Relaxed structures: LaAuS2

Films of LaAuS2 with (10-10) faces were cut to different thicknesses. Each has the bulk's composition, and bare surfaces. Indices refer to the conventional cell of the ordered crystal (R-3m). The in-plane lattice was held at the bulk's, and all atoms relaxed.

LaAuS2 (R-3m), relaxed in HSE06 (VASP) (doubtful: two programs disagree under PBEsol):
{"group": "R-3m", "cell": {"a": 4.457, "c": 21.739}, "sites": [["Au", "3b", 0, 0, 0.5], ["La", "3a", 0, 0, 0], ["S", "6c", 0, 0, 0.3949]]}

The (10-10) surface of LaAuS2 (R-3m), 7.7 Å film, relaxed in HSE06 (VASP) (doubtful: two programs disagree under PBEsol):
24
Lattice="21.7386 0 0 0 4.4575 0 0 0 19.3884" pbc="T T F"
S 7.136 2.229 6.146
Au 5.004 2.229 6.952
S 21.17 0 7.279
La 16.448 2.229 7.576
La 7.528 0 7.919
Au 19.028 0 8.002
S 2.902 2.229 7.951
S 14.046 2.229 8.422
Au 3.464 0 8.723
La 0.431 2.229 8.913
S 16.903 0 8.999
S 8.795 2.229 9.367
S 5.697 0 10.021
S 19.328 2.229 10.389
La 14.061 0 10.475
Au 11.028 2.229 10.665
S 0.446 0 10.966
S 11.59 0 11.437
Au 17.203 2.229 11.386
La 6.965 2.229 11.469
La 19.783 0 11.812
S 15.061 2.229 12.11
Au 9.488 0 12.437
S 7.356 0 13.243

The (10-10) surface of LaAuS2 (R-3m), 7.7 Å film, relaxed in PBEsol (GPAW) (doubtful: two programs disagree under PBEsol):
24
Lattice="21.5447 0 0 0 4.426 0 0 0 19.3884" pbc="T T F"
S 7.055 2.213 6.161
Au 4.954 2.213 7.072
S 21.024 0 7.211
La 16.647 2.213 7.782
La 7.411 0 7.911
S 2.777 2.213 7.931
Au 18.941 0 8.108
S 14.149 2.213 8.453
Au 3.652 0 8.619
La 0.35 2.213 8.974
S 16.841 0 9.289
S 8.706 2.213 9.31
S 5.657 0 10.079
S 19.066 2.213 10.099
La 14.013 0 10.414
Au 10.711 2.213 10.77
S 0.215 0 10.936
Au 16.967 2.213 11.281
S 11.586 0 11.457
La 6.952 2.213 11.478
La 19.26 0 11.606
S 14.884 2.213 12.178
Au 9.409 0 12.317
S 7.308 0 13.228

The (10-10) surface of LaAuS2 (R-3m), 7.7 Å film, relaxed in r2SCAN (VASP) (doubtful: two programs disagree under PBEsol):
24
Lattice="21.7709 0 0 0 4.4484 0 0 0 19.3884" pbc="T T F"
S 7.054 2.224 6.118
Au 4.978 2.224 7.048
S 21.261 0 7.354
La 16.706 2.224 7.579
La 7.507 0 7.908
Au 19.114 0 8.059
S 2.923 2.224 8.125
S 14.217 2.224 8.26
Au 3.306 0 8.888
S 16.973 0 9.076
La 0.417 2.224 9.097
S 8.805 2.224 9.335
S 5.709 0 10.054
La 14.097 0 10.291
S 19.311 2.224 10.313
Au 11.208 2.224 10.501
S 0.297 0 11.129
S 11.591 0 11.263
Au 17.171 2.224 11.329
La 7.007 2.224 11.481
La 19.579 0 11.809
S 15.024 2.224 12.034
Au 9.536 0 12.34
S 7.46 0 13.271
